Relaxed structures: Au3CuSn4

In Au3CuSn4, every Cu atom was replaced by Ni, Pd or Ag. Each began in the structure of Au3CuSn4, and the atoms and the lattice relaxed within its symmetry.

Au3AgSn4 (P2/m), held on the lattice of Au3CuSn4, relaxed in PBE (VASP):
{"group": "P2/m", "cell": {"a": 5.511, "b": 4.36, "c": 7.57, "beta": 90.36}, "sites": [["Ag", "1h", 0.5, 0.5, 0.5], ["Au", "1a", 0, 0, 0], ["Au", "1d", 0.5, 0, 0], ["Au", "1f", 0, 0.5, 0.5], ["Sn", "2m", 0.2444, 0, 0.6677], ["Sn", "2n", 0.2464, 0.5, 0.1672]]}
